Relaxed structures: NiB4

Biaxial strain was applied to NiB4 in the (0001) plane. Positive strain is tensile. The atoms and the rest of the lattice relaxed, so that the only stress is the imposed one.

NiB4 (R-3m), relaxed in PBEsol (GPAW):
{"group": "R-3m", "cell": {"a": 2.889, "c": 14.946}, "sites": [["B", "6c", 0, 0, 0.1384], ["B", "6c", 0, 0, 0.2508], ["Ni", "3a", 0, 0, 0]]}

NiB4 (R-3m), relaxed in LDA (our DFT code):
{"group": "R-3m", "cell": {"a": 2.87, "c": 14.775}, "sites": [["B", "6c", 0, 0, 0.1383], ["B", "6c", 0, 0, 0.251], ["Ni", "3a", 0, 0, 0]]}

NiB4 (R-3m), relaxed in OFR2 (VASP):
{"group": "R-3m", "cell": {"a": 2.914, "c": 14.93}, "sites": [["B", "6c", 0, 0, 0.1379], ["B", "6c", 0, 0, 0.2511], ["Ni", "3a", 0, 0, 0]]}

NiB4 (R-3m), relaxed in HSE06 (our DFT code):
{"group": "R-3m", "cell": {"a": 2.873, "c": 15.092}, "sites": [["B", "6c", 0, 0, 0.1396], ["B", "6c", 0, 0, 0.2499], ["Ni", "3a", 0, 0, 0]]}

NiB4 (R-3m), -1.6% biaxial strain in the (0001) plane, relaxed in r2SCAN (our DFT code):
{"group": "R-3m", "cell": {"a": 2.856, "c": 15.11}, "sites": [["B", "6c", 0, 0, 0.1389], ["B", "6c", 0, 0, 0.2495], ["Ni", "3a", 0, 0, 0]]}

NiB4 (R-3m), -1.6% biaxial strain in the (0001) plane, relaxed in PBEsol (GPAW):
{"group": "R-3m", "cell": {"a": 2.843, "c": 15.119}, "sites": [["B", "6c", 0, 0, 0.1391], ["B", "6c", 0, 0, 0.2499], ["Ni", "3a", 0, 0, 0]]}

NiB4 (R-3m), -1.6% biaxial strain in the (0001) plane, relaxed in LDA (our DFT code):
{"group": "R-3m", "cell": {"a": 2.824, "c": 14.943}, "sites": [["B", "6c", 0, 0, 0.139], ["B", "6c", 0, 0, 0.2501], ["Ni", "3a", 0, 0, 0]]}

NiB4 (R-3m), -1.6% biaxial strain in the (0001) plane, relaxed in OFR2 (VASP):
{"group": "R-3m", "cell": {"a": 2.868, "c": 15.088}, "sites": [["B", "6c", 0, 0, 0.1385], ["B", "6c", 0, 0, 0.2503], ["Ni", "3a", 0, 0, 0]]}

NiB4 (R-3m), -1.6% biaxial strain in the (0001) plane, relaxed in HSE06 (our DFT code):
{"group": "R-3m", "cell": {"a": 2.826, "c": 15.275}, "sites": [["B", "6c", 0, 0, 0.1404], ["B", "6c", 0, 0, 0.2491], ["Ni", "3a", 0, 0, 0]]}

NiB4 (R-3m), -0.8% biaxial strain in the (0001) plane, relaxed in r2SCAN (our DFT code):
{"group": "R-3m", "cell": {"a": 2.88, "c": 15.028}, "sites": [["B", "6c", 0, 0, 0.1385], ["B", "6c", 0, 0, 0.2499], ["Ni", "3a", 0, 0, 0]]}

NiB4 (R-3m), -0.8% biaxial strain in the (0001) plane, relaxed in PBEsol (GPAW):
{"group": "R-3m", "cell": {"a": 2.866, "c": 15.029}, "sites": [["B", "6c", 0, 0, 0.1387], ["B", "6c", 0, 0, 0.2503], ["Ni", "3a", 0, 0, 0]]}

NiB4 (R-3m), -0.8% biaxial strain in the (0001) plane, relaxed in LDA (our DFT code):
{"group": "R-3m", "cell": {"a": 2.847, "c": 14.856}, "sites": [["B", "6c", 0, 0, 0.1387], ["B", "6c", 0, 0, 0.2506], ["Ni", "3a", 0, 0, 0]]}

NiB4 (R-3m), -0.8% biaxial strain in the (0001) plane, relaxed in OFR2 (VASP):
{"group": "R-3m", "cell": {"a": 2.891, "c": 15.007}, "sites": [["B", "6c", 0, 0, 0.1382], ["B", "6c", 0, 0, 0.2507], ["Ni", "3a", 0, 0, 0]]}

NiB4 (R-3m), -0.8% biaxial strain in the (0001) plane, relaxed in HSE06 (our DFT code):
{"group": "R-3m", "cell": {"a": 2.849, "c": 15.181}, "sites": [["B", "6c", 0, 0, 0.1399], ["B", "6c", 0, 0, 0.2495], ["Ni", "3a", 0, 0, 0]]}

NiB4 (R-3m), +0.8% biaxial strain in the (0001) plane, relaxed in r2SCAN (our DFT code):
{"group": "R-3m", "cell": {"a": 2.926, "c": 14.88}, "sites": [["B", "6c", 0, 0, 0.1379], ["B", "6c", 0, 0, 0.2507], ["Ni", "3a", 0, 0, 0]]}

NiB4 (R-3m), +0.8% biaxial strain in the (0001) plane, relaxed in PBEsol (GPAW):
{"group": "R-3m", "cell": {"a": 2.912, "c": 14.87}, "sites": [["B", "6c", 0, 0, 0.1381], ["B", "6c", 0, 0, 0.2512], ["Ni", "3a", 0, 0, 0]]}

NiB4 (R-3m), +0.8% biaxial strain in the (0001) plane, relaxed in LDA (our DFT code):
{"group": "R-3m", "cell": {"a": 2.893, "c": 14.702}, "sites": [["B", "6c", 0, 0, 0.1381], ["B", "6c", 0, 0, 0.2515], ["Ni", "3a", 0, 0, 0]]}

NiB4 (R-3m), +0.8% biaxial strain in the (0001) plane, relaxed in OFR2 (VASP):
{"group": "R-3m", "cell": {"a": 2.938, "c": 14.861}, "sites": [["B", "6c", 0, 0, 0.1377], ["B", "6c", 0, 0, 0.2515], ["Ni", "3a", 0, 0, 0]]}

NiB4 (R-3m), +0.8% biaxial strain in the (0001) plane, relaxed in HSE06 (our DFT code):
{"group": "R-3m", "cell": {"a": 2.895, "c": 15.019}, "sites": [["B", "6c", 0, 0, 0.1393], ["B", "6c", 0, 0, 0.2503], ["Ni", "3a", 0, 0, 0]]}

NiB4 (R-3m), +1.6% biaxial strain in the (0001) plane, relaxed in r2SCAN (our DFT code):
{"group": "R-3m", "cell": {"a": 2.949, "c": 14.813}, "sites": [["B", "6c", 0, 0, 0.1377], ["B", "6c", 0, 0, 0.2511], ["Ni", "3a", 0, 0, 0]]}

NiB4 (R-3m), +1.6% biaxial strain in the (0001) plane, relaxed in PBEsol (GPAW):
{"group": "R-3m", "cell": {"a": 2.936, "c": 14.8}, "sites": [["B", "6c", 0, 0, 0.1379], ["B", "6c", 0, 0, 0.2516], ["Ni", "3a", 0, 0, 0]]}

NiB4 (R-3m), +1.6% biaxial strain in the (0001) plane, relaxed in LDA (our DFT code):
{"group": "R-3m", "cell": {"a": 2.916, "c": 14.635}, "sites": [["B", "6c", 0, 0, 0.1379], ["B", "6c", 0, 0, 0.2519], ["Ni", "3a", 0, 0, 0]]}

NiB4 (R-3m), +1.6% biaxial strain in the (0001) plane, relaxed in OFR2 (VASP):
{"group": "R-3m", "cell": {"a": 2.961, "c": 14.795}, "sites": [["B", "6c", 0, 0, 0.1374], ["B", "6c", 0, 0, 0.252], ["Ni", "3a", 0, 0, 0]]}

NiB4 (R-3m), +1.6% biaxial strain in the (0001) plane, relaxed in HSE06 (our DFT code):
{"group": "R-3m", "cell": {"a": 2.918, "c": 14.95}, "sites": [["B", "6c", 0, 0, 0.139], ["B", "6c", 0, 0, 0.2506], ["Ni", "3a", 0, 0, 0]]}

NiB4 (R-3m), +1.6% biaxial strain in the (0001) plane, other dimensions held, relaxed in r2SCAN (our DFT code):
{"group": "R-3m", "cell": {"a": 2.949, "c": 14.952}, "sites": [["B", "6c", 0, 0, 0.1379], ["B", "6c", 0, 0, 0.2506], ["Ni", "3a", 0, 0, 0]]}

NiB4 (R-3m), +1.6% biaxial strain in the (0001) plane, other dimensions held, relaxed in PBEsol (GPAW):
{"group": "R-3m", "cell": {"a": 2.936, "c": 14.946}, "sites": [["B", "6c", 0, 0, 0.138], ["B", "6c", 0, 0, 0.2511], ["Ni", "3a", 0, 0, 0]]}

NiB4 (R-3m), +1.6% biaxial strain in the (0001) plane, other dimensions held, relaxed in LDA (our DFT code):
{"group": "R-3m", "cell": {"a": 2.916, "c": 14.775}, "sites": [["B", "6c", 0, 0, 0.138], ["B", "6c", 0, 0, 0.2514], ["Ni", "3a", 0, 0, 0]]}

NiB4 (R-3m), +1.6% biaxial strain in the (0001) plane, other dimensions held, relaxed in OFR2 (VASP):
{"group": "R-3m", "cell": {"a": 2.961, "c": 14.93}, "sites": [["B", "6c", 0, 0, 0.1376], ["B", "6c", 0, 0, 0.2515], ["Ni", "3a", 0, 0, 0]]}

NiB4 (R-3m), +1.6% biaxial strain in the (0001) plane, other dimensions held, relaxed in HSE06 (our DFT code):
{"group": "R-3m", "cell": {"a": 2.918, "c": 15.097}, "sites": [["B", "6c", 0, 0, 0.1393], ["B", "6c", 0, 0, 0.2502], ["Ni", "3a", 0, 0, 0]]}
